Relaxed structures: Ti4TeS3

One point defect at a time was put into Ti4TeS3: S vacancy (site 1 of 2); C interstitial. The perfect cell has 32 atoms. Its lattice was held, and the atoms relaxed.

Ti4TeS3 (P-6m2), relaxed in PBE (VASP):
{"group": "P-6m2", "cell": {"a": 3.359, "c": 13.409}, "sites": [["S", "1d", "1/3", "2/3", 0.5], ["S", "2g", 0, 0, 0.2636], ["Te", "1c", "1/3", "2/3", 0], ["Ti", "2i", "2/3", "1/3", 0.149], ["Ti", "2i", "2/3", "1/3", 0.382]]}

A neutral S vacancy (site 1 of 2) in Ti4TeS3 (P-6m2), 32-atom cell, relaxed in PBE (VASP):
{"group": "P3m1", "cell": {"a": 6.717, "c": 13.409}, "sites": [["S", "1a", 0, 0, 0.2589], ["S", "1c", "2/3", "1/3", 0.4962], ["S", "3d", 0.0011, 0.5005, 0.2654], ["S", "3d", 0.1654, 0.3308, 0.504], ["S", "3d", 0.5002, 0.0004, 0.7367], ["Te", "1c", "2/3", "1/3", 0.9952], ["Te", "3d", 0.1663, 0.3327, 0], ["Ti", "1b", "1/3", "2/3", 0.1495], ["Ti", "1b", "1/3", "2/3", 0.3834], ["Ti", "1b", "1/3", "2/3", 0.6177], ["Ti", "1b", "1/3", "2/3", 0.8523], ["Ti", "3d", 0.3112, 0.1556, 0.3818], ["Ti", "3d", 0.3355, 0.1678, 0.851], ["Ti", "3d", 0.3395, 0.1697, 0.1487], ["Ti", "3d", 0.3571, 0.1785, 0.6158]]}

A neutral C interstitial in Ti4TeS3 (P-6m2), 32-atom cell, relaxed in PBE (VASP):
{"group": "P3m1", "cell": {"a": 6.717, "c": 13.409}, "sites": [["C", "1a", 0, 0, 0.9035], ["S", "1a", 0, 0, 0.5068], ["S", "1b", "1/3", "2/3", 0.2869], ["S", "1b", "1/3", "2/3", 0.7324], ["S", "3d", 0.3356, 0.1678, 0.2601], ["S", "3d", 0.3418, 0.1709, 0.7253], ["S", "3d", 0.501, 0.002, 0.4934], ["Te", "1a", 0, 0, 0.058], ["Te", "3d", 0.004, 0.502, 0.9933], ["Ti", "1c", "2/3", "1/3", 0.1479], ["Ti", "1c", "2/3", "1/3", 0.3778], ["Ti", "1c", "2/3", "1/3", 0.6095], ["Ti", "1c", "2/3", "1/3", 0.8455], ["Ti", "3d", 0.149, 0.2981, 0.3813], ["Ti", "3d", 0.1584, 0.3168, 0.8401], ["Ti", "3d", 0.1797, 0.3593, 0.612], ["Ti", "3d", 0.1931, 0.3862, 0.1554]]}
